Relaxed structures: InGa3TeSe3

One point defect at a time was put into strained InGa3TeSe3: Se-on-Ga antisite (site 2 of 3); Te-on-Ga antisite (site 2 of 3); Ga vacancy (site 3 of 3). The perfect cell has 32 atoms. Its lattice was held, and the atoms relaxed.

InGa3TeSe3 (P3m1), under +2% of biaxial strain in the (0001) plane (on the ordered crystal's own axes), relaxed in PBE+D3(BJ) (GPAW):
{"group": "P3m1", "cell": {"a": 3.984, "c": 16.039}, "sites": [["Ga", "1a", 0, 0, 0.0951], ["Ga", "1b", "1/3", "2/3", 0.4168], ["Ga", "1b", "1/3", "2/3", 0.5704], ["In", "1a", 0, 0, 0.9323], ["Se", "1b", "1/3", "2/3", 0.1631], ["Se", "1c", "2/3", "1/3", 0.3496], ["Se", "1c", "2/3", "1/3", 0.6379], ["Te", "1b", "1/3", "2/3", 0.8347]]}

A neutral Se-on-Ga antisite (site 2 of 3) in InGa3TeSe3 (P3m1), under +2% of biaxial strain in the (0001) plane (on the ordered crystal's own axes), 32-atom cell, relaxed in PBE+D3(BJ) (GPAW):
32
Lattice="3.9842 6.9008 0 -7.9684 0 0 0 0 16.039" pbc="T T T"
Ga -5.952 3.4 1.545
Ga -1.961 3.428 1.517
Ga -3.938 6.881 1.501
Ga 0.034 6.873 1.512
Se -3.945 2.267 2.614
Se 0.018 2.268 2.625
Se -1.959 5.733 2.608
Se 2.04 5.725 2.585
Se 0.077 4.82 5.546
Se -1.929 1.23 5.591
Se -3.89 4.594 5.629
Se -5.941 1.262 5.668
Ga 0.046 2.522 6.515
Ga -1.968 5.824 6.745
Ga 2.133 5.833 6.667
Ga -3.893 2.333 6.83
Se -0.727 2.653 8.813
Ga 2.143 5.756 9.119
Ga -2.001 5.883 9.202
Ga -4.023 2.109 9.294
Se 0.047 4.61 10.005
Se -3.915 4.53 10.219
Se -6.07 1.153 10.28
Se -2.45 0.688 10.593
Te 0 2.263 13.311
Te -1.937 5.721 13.313
Te -3.973 2.271 13.371
Te 2.037 5.655 13.392
In -1.968 3.434 14.938
In -3.931 6.87 14.919
In 0.041 6.857 14.936
In -5.99 3.362 14.98

A neutral Te-on-Ga antisite (site 2 of 3) in InGa3TeSe3 (P3m1), under +2% of biaxial strain in the (0001) plane (on the ordered crystal's own axes), 32-atom cell, relaxed in PBE+D3(BJ) (GPAW):
32
Lattice="3.9842 6.9008 0 -7.9684 0 0 0 0 16.039" pbc="T T T"
Ga -5.966 3.399 1.526
Ga -1.994 3.411 1.529
Ga 0.01 6.87 1.527
Ga -3.967 6.89 1.565
Se -3.98 2.261 2.637
Se -1.977 5.713 2.625
Se 2.005 5.704 2.609
Se 0.003 2.285 2.65
Se -2.096 0.993 5.545
Se -5.974 1.058 5.626
Se -3.944 4.546 5.636
Se -0.02 4.519 5.56
Ga -0.081 2.146 6.468
Ga -3.986 2.257 6.725
Ga 1.979 5.609 6.683
Ga -1.957 5.658 6.787
Te -0.518 2.819 8.969
Ga 2.005 5.646 9.146
Ga -4.077 2.289 9.176
Ga -1.905 5.861 9.251
Se -2.066 1.07 10.151
Se -6.065 1.266 10.198
Se -3.932 4.6 10.231
Se 0.099 5.453 10.687
Te -3.972 2.243 13.35
Te 0.002 2.312 13.355
Te -2.01 5.74 13.436
Te 2.07 5.73 13.456
In -7.933 0.059 15.008
In -5.946 3.391 14.952
In -2.003 3.409 14.953
In 0.029 6.867 14.956

A neutral Ga vacancy (site 3 of 3) in InGa3TeSe3 (P3m1), under +2% of biaxial strain in the (0001) plane (on the ordered crystal's own axes), 32-atom cell, relaxed in PBE+D3(BJ) (GPAW):
{"group": "P3m1", "cell": {"a": 7.968, "c": 16.039}, "sites": [["Ga", "1a", 0, 0, 0.6282], ["Ga", "1c", "2/3", "1/3", 0.0985], ["Ga", "3d", 0.0127, 0.5063, 0.5555], ["Ga", "3d", 0.1657, 0.3315, 0.0986], ["Ga", "3d", 0.5097, 0.0193, 0.3988], ["In", "1c", "2/3", "1/3", 0.9347], ["In", "3d", 0.1675, 0.335, 0.9345], ["Se", "1a", 0, 0, 0.1673], ["Se", "1b", "1/3", "2/3", 0.3487], ["Se", "1b", "1/3", "2/3", 0.6338], ["Se", "3d", 0.3126, 0.1563, 0.3561], ["Se", "3d", 0.3499, 0.1749, 0.6357], ["Se", "3d", 0.5, 0.0001, 0.1653], ["Te", "1a", 0, 0, 0.8342], ["Te", "3d", 0.5001, 0.0001, 0.8348]]}
